Relaxed structures: Ba2ZnN2

In Ba2ZnN2, every Zn atom was replaced by Mg, Ca or Cd. Each began in the structure of Ba2ZnN2, and the atoms and the lattice relaxed within its symmetry.

Ba2MgN2 (I4/mmm), relaxed in r2SCAN (VASP):
{"group": "I4/mmm", "cell": {"a": 4.133, "c": 13.887}, "sites": [["Ba", "4e", 0, 0, 0.3362], ["Mg", "2a", 0, 0, 0], ["N", "4e", 0, 0, 0.1408]]}

Ba2MgN2 (I4/mmm), relaxed in PBEsol (Quantum ESPRESSO):
{"group": "I4/mmm", "cell": {"a": 4.087, "c": 13.854}, "sites": [["Ba", "4e", 0, 0, 0.3365], ["Mg", "2a", 0, 0, 0], ["N", "4e", 0, 0, 0.1417]]}

Ba2CdN2 (I4/mmm), relaxed in r2SCAN (VASP):
{"group": "I4/mmm", "cell": {"a": 4.181, "c": 13.795}, "sites": [["Ba", "4e", 0, 0, 0.3383], ["Cd", "2a", 0, 0, 0], ["N", "4e", 0, 0, 0.1491]]}

Ba2CdN2 (I4/mmm), relaxed in PBEsol (Quantum ESPRESSO):
{"group": "I4/mmm", "cell": {"a": 4.145, "c": 13.645}, "sites": [["Ba", "4e", 0, 0, 0.3392], ["Cd", "2a", 0, 0, 0], ["N", "4e", 0, 0, 0.1492]]}

Ba2CdN2 (I4/mmm), held on the lattice of Ba2ZnN2, relaxed in r2SCAN (VASP):
{"group": "I4/mmm", "cell": {"a": 4.17, "c": 12.944}, "sites": [["Ba", "4e", 0, 0, 0.3443], ["Cd", "2a", 0, 0, 0], ["N", "4e", 0, 0, 0.1551]]}

Ba2CdN2 (I4/mmm), held on the lattice of Ba2ZnN2, relaxed in PBEsol (Quantum ESPRESSO):
{"group": "I4/mmm", "cell": {"a": 4.131, "c": 12.84}, "sites": [["Ba", "4e", 0, 0, 0.3459], ["Cd", "2a", 0, 0, 0], ["N", "4e", 0, 0, 0.1551]]}
